Relaxed structures: Cu2O

The crystal structure of Cu2O was changed from Pn-3m to Fd-3m, P43212 or Cmcm. The composition was held, and the atoms and the lattice relaxed within each structure's symmetry.

Cu2O (Pn-3m), relaxed in r2SCAN (our DFT code):
{"group": "Pn-3m", "origin": 2, "cell": {"a": 4.246}, "sites": [["Cu", "4c", 0, 0, 0.5], ["O", "2a", 0.25, 0.25, 0.25]]}

Cu2O (Pn-3m), relaxed in vdW-DF3-opt2 (Quantum ESPRESSO):
{"group": "Pn-3m", "origin": 2, "cell": {"a": 4.257}, "sites": [["Cu", "4c", 0, 0, 0.5], ["O", "2a", 0.25, 0.25, 0.25]]}

Cu2O (Pn-3m), relaxed in r2SCAN+rVV10 (our DFT code):
{"group": "Pn-3m", "origin": 2, "cell": {"a": 4.229}, "sites": [["Cu", "4c", 0, 0, 0.5], ["O", "2a", 0.25, 0.25, 0.25]]}

Cu2O (Fd-3m), unstable to distortion according to a learned potential, relaxed in r2SCAN (our DFT code):
{"group": "Fd-3m", "origin": 2, "cell": {"a": 8.374}, "sites": [["Cu", "16c", 0, 0, 0], ["O", "8a", 0.125, 0.125, 0.125]]}

Cu2O (Fd-3m), unstable to distortion according to a learned potential, relaxed in vdW-DF3-opt2 (Quantum ESPRESSO):
{"group": "Fd-3m", "origin": 2, "cell": {"a": 8.409}, "sites": [["Cu", "16c", 0, 0, 0], ["O", "8a", 0.125, 0.125, 0.125]]}

Cu2O (P43212), relaxed in PBEsol (our DFT code):
{"group": "P4_32_12", "cell": {"a": 3.698, "c": 10.914}, "sites": [["Cu", "8b", 0.0021, 0.5023, 0.5], ["O", "4a", 0.0023, 0.0023, 0.5]]}

Cu2O (P43212), relaxed in vdW-DF3-opt2 (Quantum ESPRESSO):
{"group": "P4_32_12", "cell": {"a": 3.734, "c": 10.844}, "sites": [["Cu", "8b", 0.0023, 0.5026, 0.5002], ["O", "4a", 0.0026, 0.0026, 0.5]]}

Cu2O (P43212), relaxed in r2SCAN+rVV10 (our DFT code):
{"group": "P4_32_12", "cell": {"a": 3.705, "c": 10.878}, "sites": [["Cu", "8b", 0.0021, 0.5023, 0.5], ["O", "4a", 0.0023, 0.0023, 0.5]]}

Cu2O (Cmcm), relaxed in PBEsol (our DFT code):
{"group": "Cmcm", "cell": {"a": 3.678, "b": 7.204, "c": 5.79}, "sites": [["Cu", "4a", 0, 0, 0], ["Cu", "4c", 0, 0.3081, 0.75], ["O", "4c", 0, 0.1598, 0.25]]}

Cu2O (Cmcm), relaxed in vdW-DF3-opt2 (Quantum ESPRESSO):
{"group": "Cmcm", "cell": {"a": 3.711, "b": 7.138, "c": 5.906}, "sites": [["Cu", "4a", 0, 0, 0], ["Cu", "4c", 0, 0.3075, 0.75], ["O", "4c", 0, 0.1596, 0.25]]}

Cu2O (Cmcm), relaxed in r2SCAN+rVV10 (our DFT code):
{"group": "Cmcm", "cell": {"a": 3.69, "b": 7.137, "c": 5.821}, "sites": [["Cu", "4a", 0, 0, 0], ["Cu", "4c", 0, 0.3099, 0.75], ["O", "4c", 0, 0.1605, 0.25]]}
